NbW2Al (P4/mmm)

NbW2Al was derived from TaW2Al (Fm-3m; itself made from TaRu2Al by substitution) by replacing Ta by Nb, then rearranging the Al and Nb atoms into a pattern of space group P4/mmm.

The geometry is from r2SCAN (our DFT code, 500 eV cutoff) under symmetry constraints. Single-point runs followed with RPA@r2SCAN (VASP). Values from the hybrid HSE06 (our DFT code) and PBEsol (our DFT code) follow a separate relaxation.

Computing times, on virtual CPUs of a shared AMD EPYC server
Method | k-points | One run
r2SCAN (our DFT code) | 8×8×10 | 27 s on 1 CPU
r2SCAN (VASP) | 8×8×10 | not given
PBEsol (our DFT code) | 8×8×10 | 20 s on 1 CPU
mBEEF (VASP) | 8×8×10 | not given
r2SCAN+SOC (our DFT code) | 8×8×10 | 43 s on 1 CPU
HSE06 (our DFT code) | 8×8×10 | 30 s on 4 CPUs
RPA@r2SCAN (VASP) | n/a | not given
One run is the wall time to compute the 4-atom cell from scratch, at fixed geometry with those k-points, plus any analysis of its bands, orbitals and charges, which differs between methods. The RPA's time for a cell covers about twenty starts of its program, on the primitive cell and several k-meshes, which count as one run.

The RPA's numerical error is about 5 meV per atom in a crystal with a clear gap and 15 in one without, or at times three times that, so it doesn't resolve smaller differences. HSE06 tends to make a metal's bands too wide and its moments too large, so a GGA is often nearer to measurement. The density of states is a broadened average over interpolated bands, and can be 20% or more from the value at the Fermi level itself.

data_NbW2Al
_symmetry_space_group_name_H-M 'P4/mmm'
_symmetry_Int_Tables_number 123
_cell_length_a 4.308
_cell_length_b 4.308
_cell_length_c 3.466
_cell_angle_alpha 90
_cell_angle_beta 90
_cell_angle_gamma 90
loop_
_atom_site_label
_atom_site_fract_x
_atom_site_fract_y
_atom_site_fract_z
Al1 0 0 0
Nb1 0.5 0.5 0
W1 0 0.5 0.5

Property | r2SCAN | HSE06 | PBEsol | RPA@r2SCAN
Formation energy (eV/atom) | 0.066 | 0.082 | 0.082 | 0.083
Volume per atom (Å³) | 16.08 | 16.00 | 15.82 | n/a
Bulk modulus (GPa) | n/a | 228 | 226 | n/a
Density of states within 0.4 eV of E_F (states/eV per atom) | 0.68 | 0.52 | 0.75 | n/a
Shear modulus (GPa) | n/a | 76 | 76 | n/a
Debye temperature from elasticity (K) | n/a | 325 | 325 | n/a

It has no band gap in r2SCAN, and the states at the Fermi level are mainly W d. It has none in HSE06 either.

At 0 K, PBEsol finds no imaginary vibration at the zone centre. In r2SCAN it is unstable against its elements.